Monoclinic Pb2CoV2O8 from first principles

The starting structure is that of Pb2MnV2O8 (P21/m), with Mn replaced by Co.

Method
VASP relaxed the atoms and the lattice in PBE+U, with PBE PAW potentials (O, V_pv, Co, Pb_d), a 520 eV cutoff, Gaussian smearing of 0.05 eV, U = 3.25 eV on V d, U = 3.32 eV on Co d and 3×4×3 k-points along the computed cell's own vectors. r2SCAN was run once at that geometry, with no U, from the same starting spins. The spins are collinear and spin–orbit coupling is left out, so no moment has an orbital part. An atom's moment is the part within a sphere round it, so the atoms' moments needn't add up to the cell's. In a test, such moments on V to Ni lay typically 0.2 to 0.4 μB from measured ordered moments. In a test, a search of spin orders like the one below ended with antiparallel spins for three in four known antiferromagnets, and with parallel ones for seven in eight ferromagnets.

Computing times, on virtual CPUs of a shared server
Method | k-points | Work | Runs | Total CPU time
PBE+U (VASP) | 3×4×3 | 1 cell of 26 atoms, relaxed | 13 | 33 h
r2SCAN (VASP) | 3×4×3 | 1 cell of 26 atoms, fixed geometry | 1 | 3.8 h
A total includes any relaxation, mostly from another method's geometry, and further runs for band edges, spin states, other properties or references, whose cells and meshes can differ.

The PBE+U formation energy is against the pure elements, each relaxed by the same method but with no U on V or Co. It includes the fitted corrections of Wang et al. (2021) that the Materials Project uses: −0.687 eV for each O, −1.700 eV for each V and −1.638 eV for each Co. In a test on known compounds, such values lay typically 0.05 eV per atom from measured enthalpies, and over 0.18 in one case of ten. It doesn't show whether the crystal is stable against other compounds.

Structure
The crystal is monoclinic (P21/m). Its 26-atom cell in POSCAR format:
Pb2CoV2O8
1.0
7.5956 0 0.0461
0 6.424 0
-3.4958 0 8.2786
O V Co Pb
16 4 2 4
Direct
0.2291 0.75 0.0539
0.7709 0.25 0.9461
0.5848 0.75 0.0484
0.4152 0.25 0.9516
0.9856 0.75 0.4848
0.0144 0.25 0.5152
0.329 0.75 0.4368
0.671 0.25 0.5632
0.5278 0.5168 0.2951
0.4722 0.4832 0.7049
0.4722 0.0168 0.7049
0.5278 0.9832 0.2951
0.9874 0.5346 0.2083
0.0126 0.4654 0.7917
0.0126 0.0346 0.7917
0.9874 0.9654 0.2083
0.073 0.75 0.3382
0.927 0.25 0.6618
0.468 0.75 0.1783
0.532 0.25 0.8217
0.5 0.5 0.5
0.5 0 0.5
0.2339 0.75 0.7619
0.7661 0.25 0.2381
0.8488 0.75 0.9621
0.1512 0.25 0.0379

Spin moments in μB, in the same order of atoms:
PBE+U: 0.00 0.00 0.00 0.00 0.00 0.00 0.00 0.00 0.05 0.05 −0.05 −0.05 0.00 0.00 0.00 0.00 0.00 0.00 0.00 0.00 2.66 −2.66 0.00 0.00 0.00 0.00
r2SCAN: 0.00 0.00 0.00 0.00 0.00 0.00 0.00 0.00 0.07 0.07 −0.07 −0.07 0.00 0.00 0.00 0.00 0.00 0.00 0.00 0.00 2.61 −2.61 0.00 0.00 0.00 0.00

Results
Property | Method and value
Net spin moment of the 26-atom cell | PBE+U gives 0.00 μB, r2SCAN gives 0.00 μB
Formation energy | PBE+U gives −1.970 eV/atom
Volume | PBE+U gives 15.58 Å³ per atom

In PBE+U the state given has antiparallel spins that cancel, and a gap at the computed k-points. Its spins started with sizes of 4 μB on Co. The crystal was first relaxed from a start with parallel spins, and one other pattern of signs was then tried at that geometry. That lay 2 meV per atom of Co below the first state, so it was relaxed in its turn and is the one given. The first had parallel spins, with a net moment of 6.00 μB for this cell. So small a difference leaves the true order open. The same was done from low starting moments on Co, which ended 12 meV per atom higher, with up to 1.1 μB on Co. The relaxation kept the symmetry of the atoms and their starting spins. Any distortions of under 0.02 Å were then averaged out.